TaV3C2N2 (P3m1)

TaV3C2N2 was modelled from TaMo3C2N2 (P3m1; itself made from MoN by substitution) by replacing Mo by V.

How was it computed?
Structure relaxed by PBEsol in our DFT code. Relaxed separately: the machine-learned potential PET-OMAD-S.

Computing times, on virtual CPUs of a shared Intel Xeon server
Method | k-points | One run
PBEsol (our DFT code) | 14×14×3 | 46 s on 1 CPU
r2SCAN (our DFT code) | 14×14×3 | 42 s on 1 CPU
MS0 (VASP) | 14×14×3 | not given
HSE06 (our DFT code) | 11×11×3 | 64 s on 4 CPUs
PET-OMAD-S | n/a | under 1 s on 1 CPU
One run is the wall time to compute the 8-atom cell from scratch, at fixed geometry with those k-points, plus any analysis of its bands, orbitals and charges, which differs between methods.

The formation energy's elemental references include diamond-cubic C. The resistivity is only the part that phonons cause in a perfect, ordered crystal, by the Boltzmann equation with harmonic phonons and no thermal expansion. In tests, half of 74 compounds measured 1.1 to 2 times r2SCAN's value, or 1.2 to 2.1 times PBEsol's, in part from their defects. A quarter measured more, carbides often several times as much, and a few about a third less than was computed. Spin-orbit coupling is left out, and can matter with Ta: in tests with Ta, W, Re, Ir and Pt, leaving it out put the resistivity 4 to 36% low. With a mean free path under about 3 nm a real metal's resistivity begins to saturate. That is left out, and may be why PBEsol puts titanium's and vanadium's about 25% high. The mean over directions is the inverse of the mean conductivity, and is near a polycrystal's value.

Where are the atoms?
data_TaV3C2N2
_symmetry_space_group_name_H-M 'P3m1'
_symmetry_Int_Tables_number 156
_cell_length_a 2.856
_cell_length_b 2.856
_cell_length_c 10.619
_cell_angle_alpha 90
_cell_angle_beta 90
_cell_angle_gamma 120
loop_
_atom_site_label
_atom_site_fract_x
_atom_site_fract_y
_atom_site_fract_z
C1 0.6667 0.3333 0.1308
C2 0.3333 0.6667 0.8896
N1 0.3333 0.6667 0.3716
N2 0.6667 0.3333 0.6102
V1 0 0 0.0086
V2 0 0 0.2497
V3 0 0 0.4899
Ta1 0 0 0.7495

What does the calculation predict?
Method | Formation energy (eV/atom) | Volume per atom (Å³) | Resistivity from phonons at 300 K (mean over directions), in μΩ cm | Bulk modulus (GPa)
PBEsol | −0.704 | 9.38 | 68.6 | 321
PET-OMAD-S | −0.777 | 9.29 | n/a | 307

It has no band gap in PBEsol, and the states at the Fermi level are mainly V d. It has none in HSE06 either.

What is known of its stability?
At 0 K, PBEsol finds no imaginary vibration in a supercell of 400 atoms, though r2SCAN in our DFT code finds an imaginary vibration in a supercell of 400 atoms, which may only come from too few k-points.